Relaxed structures: PbGe4

Biaxial strain was applied to PbGe4 in the (001) plane. Positive strain is tensile. The atoms and the rest of the lattice relaxed, so that the only stress is the imposed one.

PbGe4 (I-4m2), +1.2% biaxial strain in the (001) plane, relaxed in PBEsol:
{"group": "I-4m2", "cell": {"a": 4.23, "c": 29.639}, "sites": [["Ge", "2b", 0, 0, 0.5], ["Ge", "2d", 0, 0.5, 0.75], ["Ge", "4e", 0, 0, 0.0916], ["Ge", "4e", 0, 0, 0.2958], ["Ge", "4f", 0, 0.5, 0.546], ["Pb", "4f", 0, 0.5, 0.148]]}

PbGe4 (I-4m2), +2.4% biaxial strain in the (001) plane, relaxed in PBEsol:
{"group": "I-4m2", "cell": {"a": 4.28, "c": 29.303}, "sites": [["Ge", "2b", 0, 0, 0.5], ["Ge", "2d", 0, 0.5, 0.75], ["Ge", "4e", 0, 0, 0.0916], ["Ge", "4e", 0, 0, 0.2959], ["Ge", "4f", 0, 0.5, 0.546], ["Pb", "4f", 0, 0.5, 0.1479]]}

PbGe4 (I-4m2), +3.6% biaxial strain in the (001) plane, relaxed in PBEsol:
{"group": "I-4m2", "cell": {"a": 4.33, "c": 28.946}, "sites": [["Ge", "2a", 0, 0, 0], ["Ge", "2c", 0, 0.5, 0.25], ["Ge", "4e", 0, 0, 0.2041], ["Ge", "4e", 0, 0, 0.4084], ["Ge", "4f", 0, 0.5, 0.0459], ["Pb", "4f", 0, 0.5, 0.6479]]}

PbGe4 (I-4m2), +3.6% biaxial strain in the (001) plane, other dimensions held, relaxed in PBEsol:
{"group": "I-4m2", "cell": {"a": 4.33, "c": 29.971}, "sites": [["Ge", "2a", 0, 0, 0], ["Ge", "2c", 0, 0.5, 0.25], ["Ge", "4e", 0, 0, 0.2041], ["Ge", "4e", 0, 0, 0.4083], ["Ge", "4f", 0, 0.5, 0.046], ["Pb", "4f", 0, 0.5, 0.648]]}
